Relaxed structures: Fe4Ni

Biaxial strain was applied to Fe4Ni in the (001) plane. Positive strain is tensile. Indices refer to the conventional cell of the ordered crystal (Fmmm). On the cubic axes of the simpler crystal in which Fe and Ni aren't told apart, (001) is of the type {110}. The atoms and the rest of the lattice relaxed, so that the only stress is the imposed one.

Fe4Ni (Fmmm), spin-polarized, relaxed in LDA (VASP):
{"group": "Fmmm", "cell": {"a": 2.808, "b": 3.836, "c": 19.229}, "sites": [["Fe", "8i", 0, 0, 0.1998], ["Fe", "8i", 0, 0, 0.4004], ["Ni", "4a", 0, 0, 0]]}

Fe4Ni (Fmmm), -0.5% biaxial strain in the (001) plane, spin-polarized, relaxed in LDA (VASP):
{"group": "Fmmm", "cell": {"a": 2.794, "b": 3.817, "c": 19.307}, "sites": [["Fe", "8i", 0, 0, 0.1998], ["Fe", "8i", 0, 0, 0.4004], ["Ni", "4a", 0, 0, 0]]}

Fe4Ni (Fmmm), -1% biaxial strain in the (001) plane, spin-polarized, relaxed in LDA (VASP):
{"group": "Fmmm", "cell": {"a": 2.78, "b": 3.798, "c": 19.386}, "sites": [["Fe", "8i", 0, 0, 0.1998], ["Fe", "8i", 0, 0, 0.4004], ["Ni", "4a", 0, 0, 0]]}

Fe4Ni (Fmmm), -1.5% biaxial strain in the (001) plane, spin-polarized, relaxed in LDA (VASP):
{"group": "Fmmm", "cell": {"a": 2.766, "b": 3.779, "c": 19.463}, "sites": [["Fe", "8i", 0, 0, 0.1998], ["Fe", "8i", 0, 0, 0.4004], ["Ni", "4a", 0, 0, 0]]}

Fe4Ni (Fmmm), -1.5% biaxial strain in the (001) plane, other dimensions held, spin-polarized, relaxed in LDA (VASP):
{"group": "Fmmm", "cell": {"a": 2.766, "b": 3.779, "c": 19.231}, "sites": [["Fe", "8i", 0, 0, 0.1998], ["Fe", "8i", 0, 0, 0.4005], ["Ni", "4a", 0, 0, 0]]}
